Relaxed structures: MgGe2O5

In MgGe2O5, a fraction x of the Ge atoms was replaced by Hf. Every composition used one cell of 16 atoms with 4 of these sites, and the atoms and the lattice relaxed.

MgGe2O5 (Cmcm), relaxed in r2SCAN+D3(BJ)-ATM (our DFT code):
{"group": "Cmcm", "cell": {"a": 3.597, "b": 9.656, "c": 9.685}, "sites": [["Ge", "8f", 0, 0.1296, 0.0639], ["Mg", "4c", 0, 0.1946, 0.75], ["O", "4c", 0, 0.2072, 0.25], ["O", "8f", 0, 0.05, 0.6119], ["O", "8f", 0, 0.3129, 0.5549]]}

Mg2HfGe3O10 (Cm), relaxed in PBEsol (our DFT code):
{"group": "Cm", "cell": {"a": 9.822, "b": 3.748, "c": 9.891, "beta": 91.62}, "sites": [["Ge", "2a", 0.1366, 0, 0.0535], ["Ge", "2a", 0.366, 0.5, 0.5742], ["Ge", "2a", 0.3689, 0.5, 0.9361], ["Hf", "2a", 0.1309, 0, 0.4322], ["Mg", "2a", 0.1932, 0, 0.753], ["Mg", "2a", 0.3104, 0.5, 0.2359], ["O", "2a", 0.0426, 0, 0.6193], ["O", "2a", 0.0471, 0, 0.8861], ["O", "2a", 0.1933, 0.5, 0.0471], ["O", "2a", 0.1942, 0.5, 0.4555], ["O", "2a", 0.2125, 0, 0.2335], ["O", "2a", 0.2853, 0.5, 0.7556], ["O", "2a", 0.3126, 0, 0.9443], ["O", "2a", 0.3141, 0, 0.5723], ["O", "2a", 0.4338, 0.5, 0.3934], ["O", "2a", 0.4583, 0.5, 0.1081]]}

MgHfGeO5 (Cmc21), relaxed in PBEsol (our DFT code):
{"group": "Cmc2_1", "cell": {"a": 3.822, "b": 10.019, "c": 10.03}, "sites": [["Ge", "4a", 0, 0.1377, 0.0657], ["Hf", "4a", 0, 0.1312, 0.4323], ["Mg", "4a", 0, 0.1884, 0.7424], ["O", "4a", 0, 0.0359, 0.6174], ["O", "4a", 0, 0.0634, 0.8939], ["O", "4a", 0, 0.2183, 0.2379], ["O", "4a", 0, 0.3074, 0.9467], ["O", "4a", 0, 0.3093, 0.5638]]}

MgHfGeO5 (Cmc21), relaxed in r2SCAN+D3(BJ)-ATM (our DFT code):
{"group": "Cmc2_1", "cell": {"a": 3.81, "b": 9.983, "c": 9.991}, "sites": [["Ge", "4a", 0, 0.1388, 0.0659], ["Hf", "4a", 0, 0.1299, 0.4318], ["Mg", "4a", 0, 0.188, 0.7416], ["O", "4a", 0, 0.0343, 0.6182], ["O", "4a", 0, 0.0651, 0.8941], ["O", "4a", 0, 0.2198, 0.2373], ["O", "4a", 0, 0.3087, 0.9475], ["O", "4a", 0, 0.3102, 0.5638]]}

MgHfGeO5 (Cmc21), relaxed in TM (VASP):
{"group": "Cmc2_1", "cell": {"a": 3.824, "b": 10.015, "c": 10.021}, "sites": [["Ge", "4a", 0, 0.1386, 0.0665], ["Hf", "4a", 0, 0.1297, 0.4322], ["Mg", "4a", 0, 0.1892, 0.7425], ["O", "4a", 0, 0.0355, 0.6184], ["O", "4a", 0, 0.0647, 0.8936], ["O", "4a", 0, 0.2206, 0.2382], ["O", "4a", 0, 0.3087, 0.5638], ["O", "4a", 0, 0.3097, 0.9449]]}

Mg2Hf3GeO10 (Cm), relaxed in PBEsol (our DFT code):
{"group": "Cm", "cell": {"a": 10.148, "b": 3.891, "c": 10.231, "beta": 91.31}, "sites": [["Ge", "2a", 0.3638, 0.5, 0.4336], ["Hf", "2a", 0.1364, 0, 0.5587], ["Hf", "2a", 0.1371, 0, 0.9324], ["Hf", "2a", 0.3667, 0.5, 0.0764], ["Mg", "2a", 0.1887, 0, 0.2603], ["Mg", "2a", 0.3133, 0.5, 0.7452], ["O", "2a", 0.0344, 0, 0.3812], ["O", "2a", 0.0551, 0, 0.1158], ["O", "2a", 0.1958, 0.5, 0.9346], ["O", "2a", 0.1967, 0.5, 0.5481], ["O", "2a", 0.2226, 0, 0.7463], ["O", "2a", 0.2774, 0.5, 0.2661], ["O", "2a", 0.3086, 0, 0.075], ["O", "2a", 0.3114, 0, 0.435], ["O", "2a", 0.4435, 0.5, 0.603], ["O", "2a", 0.4483, 0.5, 0.8881]]}

MgHf2O5 (Cmcm), relaxed in TM (VASP):
{"group": "Cmcm", "cell": {"a": 3.948, "b": 10.271, "c": 10.364}, "sites": [["Hf", "8f", 0, 0.1367, 0.0681], ["Mg", "4c", 0, 0.1872, 0.75], ["O", "4c", 0, 0.2292, 0.25], ["O", "8f", 0, 0.0493, 0.6142], ["O", "8f", 0, 0.3068, 0.5672]]}
